Relaxed structures: GaAlNP

Films of GaAlNP with (11-20) faces were cut to different thicknesses. Each has the bulk's composition, and bare surfaces. Indices refer to the conventional cell of the ordered crystal (P3m1). The in-plane lattice was held at the bulk's, and all atoms relaxed.

GaAlNP (P3m1), relaxed in LDA (VASP):
{"group": "P3m1", "cell": {"a": 3.455, "c": 11.329}, "sites": [["Al", "1a", 0, 0, 0.7523], ["Al", "1c", "2/3", "1/3", 0.9554], ["Ga", "1a", 0, 0, 0.2503], ["Ga", "1c", "2/3", "1/3", 0.5409], ["N", "1a", 0, 0, 0.9173], ["N", "1c", "2/3", "1/3", 0.7143], ["P", "1a", 0, 0, 0.4547], ["P", "1c", "2/3", "1/3", 0.1647]]}

The (11-20) surface of GaAlNP (P3m1), 3.5 Å film, relaxed in LDA (VASP):
16
Lattice="11.3294 0 0 0 5.9841 0 0 0 14.7277" pbc="T T F"
P 6.386 2.93 5.99
P 9.361 5.118 6.042
Ga 8.422 3.256 6.948
N 0.916 3.255 7.099
N 3.584 4.737 7.093
Al 0.056 4.807 7.066
Al 2.693 3.217 7.211
Ga 5.402 4.595 7.185
Al 2.693 0.225 7.517
Ga 5.402 1.603 7.543
N 0.916 0.263 7.628
N 3.584 1.745 7.634
Al 0.056 1.815 7.662
Ga 8.422 0.264 7.78
P 9.361 2.126 8.685
P 6.386 5.922 8.738

The (11-20) surface of GaAlNP (P3m1), 5.2 Å film, relaxed in LDA (VASP):
24
Lattice="11.3294 0 0 0 5.9841 0 0 0 16.4555" pbc="T T F"
P 6.145 2.799 6.049
P 9.443 5.23 6.058
Ga 8.355 3.29 6.545
Ga 5.23 4.781 6.63
N 0.963 3.048 6.789
N 3.397 4.886 6.767
Al 2.739 3.193 6.897
Al 0.252 4.718 6.858
P 6.36 0.008 8.228
Al 0.433 1.949 8.228
N 3.407 1.943 8.228
Ga 5.414 2.113 8.228
P 9.367 2.067 8.228
Ga 8.708 5.859 8.228
N 0.884 5.968 8.228
Al 2.842 5.966 8.228
Al 2.739 3.193 9.559
Al 0.252 4.718 9.598
N 0.963 3.048 9.667
N 3.397 4.886 9.688
Ga 5.23 4.781 9.825
Ga 8.355 3.29 9.911
P 6.145 2.799 10.406
P 9.443 5.23 10.397

The (11-20) surface of GaAlNP (P3m1), 6.9 Å film, relaxed in LDA (VASP):
32
Lattice="11.3294 0 0 0 5.9841 0 0 0 18.1832" pbc="T T F"
P 6.183 2.8 5.915
P 9.447 5.195 5.938
Ga 8.37 3.293 6.553
Ga 5.256 4.707 6.66
N 3.445 4.849 6.901
N 0.922 3.14 6.984
Al 0.153 4.771 7.017
Al 2.688 3.229 7.08
Ga 5.355 2.059 8.018
Ga 8.582 5.911 7.993
N 0.919 0.012 8.247
Al 2.854 0.005 8.226
P 9.386 2.035 8.198
P 6.279 5.975 8.213
Al 0.43 1.94 8.272
N 3.374 1.941 8.257
N 0.919 3.004 9.936
Al 0.43 4.932 9.911
N 3.374 4.933 9.926
Al 2.854 2.997 9.957
P 6.279 2.983 9.97
P 9.386 5.027 9.985
Ga 8.582 2.918 10.19
Ga 5.355 5.051 10.165
Al 2.688 0.237 11.103
N 0.922 0.148 11.199
Al 0.153 1.779 11.166
N 3.445 1.857 11.282
Ga 5.256 1.715 11.523
Ga 8.37 0.301 11.63
P 9.447 2.203 12.246
P 6.183 5.792 12.268

The (11-20) surface of GaAlNP (P3m1), 8.6 Å film, relaxed in LDA (VASP):
40
Lattice="11.3294 0 0 0 5.9841 0 0 0 19.9109" pbc="T T F"
P 6.143 2.801 5.869
P 9.478 5.213 5.932
Ga 8.355 3.308 6.453
Ga 5.206 4.713 6.582
N 3.416 4.862 6.955
N 0.908 3.147 7.06
Al 2.668 3.239 7.148
Al 0.137 4.777 7.101
Ga 5.361 2.054 7.994
Ga 8.61 5.895 8
P 9.367 2.032 8.066
P 6.294 5.971 8.089
Al 2.84 0.01 8.313
N 3.388 1.937 8.322
N 0.911 0.03 8.361
Al 0.406 1.958 8.372
N 0.981 2.925 9.955
Al 2.897 2.937 9.955
P 6.164 2.971 9.955
Ga 8.473 2.957 9.955
Al 0.565 4.923 9.955
N 3.289 4.988 9.955
P 9.481 4.992 9.955
Ga 5.274 5.053 9.955
Al 0.406 1.958 11.539
N 0.911 0.03 11.55
Al 2.84 0.01 11.598
N 3.388 1.937 11.589
P 9.367 2.032 11.845
P 6.294 5.971 11.822
Ga 5.361 2.054 11.916
Ga 8.61 5.895 11.911
Al 2.668 3.239 12.763
Al 0.137 4.777 12.81
N 0.908 3.147 12.851
N 3.416 4.862 12.956
Ga 5.206 4.713 13.329
Ga 8.355 3.308 13.458
P 6.143 2.801 14.042
P 9.478 5.213 13.979
